Computed properties of Mn3Co (P-4m2)

This crystal was modelled from Mn3Rh (Pm-3m) by replacing Rh by Co.

Method
VASP relaxed the cell in PBEsol, with PBE PAW potentials (Mn_pv, Co), a 500 eV cutoff, Gaussian smearing of 0.1 eV. A copy was also relaxed with the machine-learned potential MACE-MPA-0.

Computing times, on virtual CPUs of a shared Intel Xeon server
Method | k-points | One run
PBEsol (VASP) | 11×11×6 | not given
MACE-MPA-0 | n/a | under 1 s on 1 CPU
PBEsol+DMFT (w2dynamics) | 18×18×18 | 16 min on 8 CPUs
One run is the wall time to compute the 8-atom cell from scratch, at fixed geometry with those k-points, plus any analysis of its bands, orbitals and charges, which differs between methods. DMFT's k-points and times are for primitive cells, which can have fewer atoms, and one run covers its bands and all the iterations of its loop.

To within 0.02 Å, the relaxed crystal has the higher symmetry P4/mmm. The relaxed crystal lies within 0.1 Å of the higher symmetry Pm-3m. In a test of crystals so near a higher symmetry, about one in twenty had stopped over 1 meV per atom short of its minimum. The formation energy's elemental references include antiferromagnetic fcc Mn. The density of states is a broadened average over interpolated bands, and can be 20% or more from the value at the Fermi level itself. Bulk Mn3Co was computed with one antiparallel order, which can lower its symmetry. At its relaxed geometry under PBEsol, the parallel order ends about 20 meV per magnetic atom higher, and no other order was tried.

Properties
Property | Method and value
Formation energy (eV/atom) | PBEsol gives −0.037, MACE-MPA-0 gives −0.065
Volume per atom (Å³) | PBEsol gives 10.25, MACE-MPA-0 gives 10.85
Bulk modulus (GPa) | MACE-MPA-0 gives 134
Density of states within 0.4 eV of E_F (states/eV per atom) | PBEsol gives 1.25

It has no band gap in PBEsol, and the states at the Fermi level are mainly Mn d. Dynamical mean-field theory (PBEsol+DMFT in w2dynamics; U = 7.3 eV and J = 0.88 eV on Co d; U = 6 eV and J = 0.76 eV on Mn d) describes the paramagnet at 600 K. Such results depend on U and J. The paramagnet is a Fermi liquid. It has a mass enhancement of 1.8 and no large unscreened d moment.

Stability
At 0 K, MACE-MPA-0 finds no imaginary vibration in a supercell of 32 atoms.

Structure
The crystal is tetragonal (P-4m2). Its 8-atom cell in extended XYZ format, in Å:
8
Lattice="0 2.4333 2.4333 0 -2.4333 2.4333 6.9259 0 0" pbc="T T T"
Mn 1.739 -1.217 1.217
Mn 1.724 1.217 1.217
Mn 0 0 2.433
Mn 5.202 -1.217 1.217
Mn 5.187 1.217 1.217
Mn 3.463 0 2.433
Co 0 0 0
Co 3.463 0 0